Pr2VFeO6 (P21/c)

The starting structure is Materials Project mp-1219885.

Method
VASP relaxed the atoms and the lattice in PBE+U, with PBE PAW potentials (O, V_pv, Fe_pv, Pr_3), a 520 eV cutoff, Gaussian smearing of 0.05 eV, U = 3.25 eV on V d, U = 5.3 eV on Fe d and 5×4×3 k-points along the computed cell's own vectors. r2SCAN was run once at that geometry, with no U, from the same starting spins. The spins are collinear and spin–orbit coupling is left out, so no moment has an orbital part. An atom's moment is the part within a sphere round it, so the atoms' moments needn't add up to the cell's. In a test, such moments on V to Ni lay typically 0.2 to 0.4 μB from measured ordered moments. In a test, a search of spin orders like the one below ended with antiparallel spins for three in four known antiferromagnets, and with parallel ones for seven in eight ferromagnets.

Computing times, on virtual CPUs of a shared Intel Xeon server
Method | k-points | Work | Runs | Total CPU time
PBE+U (VASP) | 5×4×3 | 1 cell of 20 atoms, relaxed | 13 | 15 h
r2SCAN (VASP) | 5×4×3 | 1 cell of 20 atoms, fixed geometry | 1 | 1.8 h
A total includes any relaxation, mostly from another method's geometry, and further runs for band edges, spin states, other properties or references, whose cells and meshes can differ.

The 4f electrons of Pr are frozen in the core, as in Pr³⁺, so no computed moment includes theirs. By Hund's rules the free ion has 3.2 μB, from spin and orbit together, and a crystal's field can lower that. The PBE+U formation energy is against the pure elements, each relaxed by the same method but with no U on V or Fe. It includes the fitted corrections of Wang et al. (2021) that the Materials Project uses: −0.687 eV for each O, −1.700 eV for each V and −2.256 eV for each Fe. In a test on known compounds, such values lay typically 0.05 eV per atom from measured enthalpies, and over 0.18 in one case of ten. It doesn't show whether the crystal is stable against other compounds.

Structure
The crystal is monoclinic, P21/c (No. 14), with a = 5.523 Å, b = 5.708 Å, c = 9.612 Å, β = 125.0°. These and the sites are of the conventional cell, and the computed one has 20 atoms.

Element | Site | Position | Spin moment in PBE+U, without the 4f electrons of Pr (μB) | Spin moment in r2SCAN, without the 4f electrons of Pr (μB)
O | 4e | 0.1596, 0.4757, 0.2499 | 0.08 | 0.09
O | 4e | 0.2533, 0.7932, 0.0480 | 0.08 | 0.10
O | 4e | 0.3428, 0.2926, 0.0475 | 0.08 | 0.09
V | 2c | 0, 0, 1/2 | −1.75 | −1.58
Fe | 2b | 1/2, 0, 0 | 4.27 | 4.03
Pr | 4e | 0.2646, 0.0538, 0.2506 | 0.00 | 0.00

Results
Net spin moment of the 20-atom cell, without the 4f electrons of Pr: PBE+U gives 6.00 μB, r2SCAN gives 6.00 μB
Formation energy: PBE+U gives −3.004 eV/atom
Volume: PBE+U gives 12.42 Å³ per atom

In PBE+U the state given has antiparallel spins that don't cancel, and a gap at the computed k-points. Its spins started with sizes of 3 μB on V and 5 μB on Fe. The crystal was first relaxed from a start with parallel spins, and two other patterns of signs were then tried at that geometry. The lower lay 27 meV per atom of Fe or V below the first state, so it was relaxed in its turn and is the one given. The first had parallel spins, with a net moment of 14.00 μB for this cell. An order that wasn't tried may lie lower. The relaxation kept the symmetry of the atoms and their starting spins. Any distortions of under 0.02 Å were then averaged out.